Relaxed structures: SrTe3

In SrTe3, a fraction x of the Te atoms was replaced by Se. Every composition used one cell of 8 atoms with 6 of these sites, and the atoms and the lattice relaxed.

SrTe3 (P-421m), relaxed in WC (GPAW):
{"group": "P-42_1m", "cell": {"a": 7.767, "c": 4.14}, "sites": [["Sr", "2a", 0, 0, 0], ["Te", "2c", 0, 0.5, 0.9318], ["Te", "4e", 0.2028, 0.7028, 0.4901]]}

SrTe3 (P-421m), relaxed in r2SCAN+rVV10 (VASP):
{"group": "P-42_1m", "cell": {"a": 7.87, "c": 4.253}, "sites": [["Sr", "2a", 0, 0, 0], ["Te", "2c", 0, 0.5, 0.8875], ["Te", "4e", 0.2049, 0.7049, 0.4964]]}

SrTe3 (P-421m), relaxed in AM05 (SIESTA):
{"group": "P-42_1m", "cell": {"a": 7.863, "c": 4.161}, "sites": [["Sr", "2a", 0, 0, 0], ["Te", "2c", 0, 0.5, 0.9843], ["Te", "4e", 0.2015, 0.7015, 0.4987]]}

Sr2Te5Se (Cmm2), relaxed in PBEsol (VASP):
{"group": "Cmm2", "cell": {"a": 10.805, "b": 10.918, "c": 4.147}, "sites": [["Se", "2a", 0, 0, 0.1423], ["Sr", "4c", 0.25, 0.25, 0.9919], ["Te", "2b", 0, 0.5, 0.8967], ["Te", "4d", 0.1996, 0, 0.5067], ["Te", "4e", 0, 0.2925, 0.4818]]}

Sr2Te5Se (Cmm2), relaxed in r2SCAN (VASP):
{"group": "Cmm2", "cell": {"a": 11.026, "b": 11.114, "c": 4.293}, "sites": [["Se", "2a", 0, 0, 0.1687], ["Sr", "4c", 0.25, 0.25, 0.9934], ["Te", "2b", 0, 0.5, 0.8643], ["Te", "4d", 0.1996, 0, 0.4955], ["Te", "4e", 0, 0.2923, 0.4946]]}

Sr2Te5Se (Cmm2), relaxed in r2SCAN+rVV10 (VASP):
{"group": "Cmm2", "cell": {"a": 10.951, "b": 11.04, "c": 4.253}, "sites": [["Se", "2a", 0, 0, 0.1611], ["Sr", "4c", 0.25, 0.25, 0.9933], ["Te", "2b", 0, 0.5, 0.8729], ["Te", "4d", 0.2001, 0, 0.4956], ["Te", "4e", 0, 0.2918, 0.4941]]}

Sr2Te5Se (Cmm2), relaxed in AM05 (SIESTA):
{"group": "Cmm2", "cell": {"a": 10.939, "b": 11.009, "c": 4.186}, "sites": [["Se", "2a", 0, 0, 0.1376], ["Sr", "4c", 0.25, 0.25, 0.992], ["Te", "2b", 0, 0.5, 0.9033], ["Te", "4d", 0.2016, 0, 0.5032], ["Te", "4e", 0, 0.2915, 0.4844]]}

Sr2Te3Se3 (Cm), relaxed in PBEsol (VASP):
{"group": "Cm", "cell": {"a": 10.541, "b": 10.498, "c": 3.979, "beta": 90.3}, "sites": [["Se", "2a", 0.2042, 0.5, 0.5017], ["Se", "4b", 0.4985, 0.3027, 0.4945], ["Sr", "4b", 0.2475, 0.2683, 0.0037], ["Te", "2a", 0.0022, 0, 0.9214], ["Te", "2a", 0.0044, 0.5, 0.0609], ["Te", "2a", 0.2972, 0, 0.5195]]}

Sr2Te3Se3 (Cm), relaxed in r2SCAN (VASP):
{"group": "Cm", "cell": {"a": 10.704, "b": 10.696, "c": 4.117, "beta": 90.59}, "sites": [["Se", "2a", 0.204, 0.5, 0.4915], ["Se", "4b", 0.4974, 0.3019, 0.5053], ["Sr", "4b", 0.2482, 0.2697, 0.001], ["Te", "2a", 0.0035, 0, 0.8697], ["Te", "2a", 0.0038, 0.5, 0.1049], ["Te", "2a", 0.2976, 0, 0.5213]]}

Sr2Te3Se3 (Cm), relaxed in WC (GPAW):
{"group": "Cm", "cell": {"a": 10.536, "b": 10.494, "c": 3.979, "beta": 90.31}, "sites": [["Se", "2a", 0.2043, 0.5, 0.5019], ["Se", "4b", 0.4985, 0.3025, 0.4941], ["Sr", "4b", 0.2474, 0.2683, 0.0038], ["Te", "2a", 0.0024, 0, 0.9187], ["Te", "2a", 0.0042, 0.5, 0.0633], ["Te", "2a", 0.2972, 0, 0.5202]]}

Sr2Te3Se3 (Cm), relaxed in r2SCAN+rVV10 (VASP):
{"group": "Cm", "cell": {"a": 10.64, "b": 10.621, "c": 4.082, "beta": 90.6}, "sites": [["Se", "2a", 0.2047, 0.5, 0.4934], ["Se", "4b", 0.4977, 0.3013, 0.5039], ["Sr", "4b", 0.2476, 0.2685, 0.0021], ["Te", "2a", 0.003, 0, 0.8781], ["Te", "2a", 0.0043, 0.5, 0.0969], ["Te", "2a", 0.2972, 0, 0.5195]]}

Sr2Te3Se3 (Cm), relaxed in AM05 (SIESTA):
{"group": "Cm", "cell": {"a": 10.678, "b": 10.632, "c": 3.993, "beta": 90.02}, "sites": [["Se", "2a", 0.2033, 0.5, 0.5], ["Se", "4b", 0.499, 0.3041, 0.4991], ["Sr", "4b", 0.248, 0.27, 0.0006], ["Te", "2a", 0.0022, 0, 0.9851], ["Te", "2a", 0.0029, 0.5, 0.0115], ["Te", "2a", 0.2976, 0, 0.5039]]}

Sr2TeSe5 (Cmm2), relaxed in HSE06 (VASP):
{"group": "Cmm2", "cell": {"a": 10.258, "b": 10.372, "c": 4.052}, "sites": [["Se", "2a", 0, 0, 0.1647], ["Se", "4d", 0.1932, 0, 0.4894], ["Se", "4e", 0, 0.2982, 0.5001], ["Sr", "4c", 0.25, 0.25, 0.9963], ["Te", "2b", 0, 0.5, 0.8637]]}

Sr2TeSe5 (Cmm2), relaxed in PBEsol (VASP):
{"group": "Cmm2", "cell": {"a": 10.126, "b": 10.253, "c": 3.925}, "sites": [["Se", "2a", 0, 0, 0.1388], ["Se", "4d", 0.1948, 0, 0.5013], ["Se", "4e", 0, 0.2969, 0.4867], ["Sr", "4c", 0.25, 0.25, 0.994], ["Te", "2b", 0, 0.5, 0.8972]]}

Sr2TeSe5 (Cmm2), relaxed in r2SCAN (VASP):
{"group": "Cmm2", "cell": {"a": 10.299, "b": 10.404, "c": 4.058}, "sites": [["Se", "2a", 0, 0, 0.1601], ["Se", "4d", 0.1938, 0, 0.488], ["Se", "4e", 0, 0.2976, 0.5007], ["Sr", "4c", 0.25, 0.25, 0.9963], ["Te", "2b", 0, 0.5, 0.8699]]}

Sr2TeSe5 (Cmm2), relaxed in r2SCAN+rVV10 (VASP):
{"group": "Cmm2", "cell": {"a": 10.236, "b": 10.342, "c": 4.022}, "sites": [["Se", "2a", 0, 0, 0.1546], ["Se", "4d", 0.1944, 0, 0.4897], ["Se", "4e", 0, 0.297, 0.499], ["Sr", "4c", 0.25, 0.25, 0.9958], ["Te", "2b", 0, 0.5, 0.8763]]}

Sr2TeSe5 (Cmm2), relaxed in AM05 (SIESTA):
{"group": "Cmm2", "cell": {"a": 10.275, "b": 10.372, "c": 3.952}, "sites": [["Se", "2a", 0, 0, 0.1249], ["Se", "4d", 0.1963, 0, 0.4973], ["Se", "4e", 0, 0.2969, 0.4882], ["Sr", "4c", 0.25, 0.25, 0.994], ["Te", "2b", 0, 0.5, 0.9161]]}

SrSe3 (P-421m), relaxed in PBEsol (VASP):
{"group": "P-42_1m", "cell": {"a": 7.092, "c": 3.932}, "sites": [["Se", "2c", 0, 0.5, 0.85], ["Se", "4e", 0.1977, 0.6977, 0.4996], ["Sr", "2a", 0, 0, 0]]}

SrSe3 (P-421m), relaxed in r2SCAN (VASP):
{"group": "P-42_1m", "cell": {"a": 7.202, "c": 4.063}, "sites": [["Se", "2c", 0, 0.5, 0.8377], ["Se", "4e", 0.1961, 0.6961, 0.5157], ["Sr", "2a", 0, 0, 0]]}

SrSe3 (P-421m), relaxed in r2SCAN+rVV10 (VASP):
{"group": "P-42_1m", "cell": {"a": 7.159, "c": 4.025}, "sites": [["Se", "2c", 0, 0.5, 0.8412], ["Se", "4e", 0.1968, 0.6968, 0.5127], ["Sr", "2a", 0, 0, 0]]}

SrSe3 (P-421m), relaxed in AM05 (SIESTA):
{"group": "P-42_1m", "cell": {"a": 7.186, "c": 3.98}, "sites": [["Se", "2c", 0, 0.5, 0.8565], ["Se", "4e", 0.2006, 0.7006, 0.5044], ["Sr", "2a", 0, 0, 0]]}
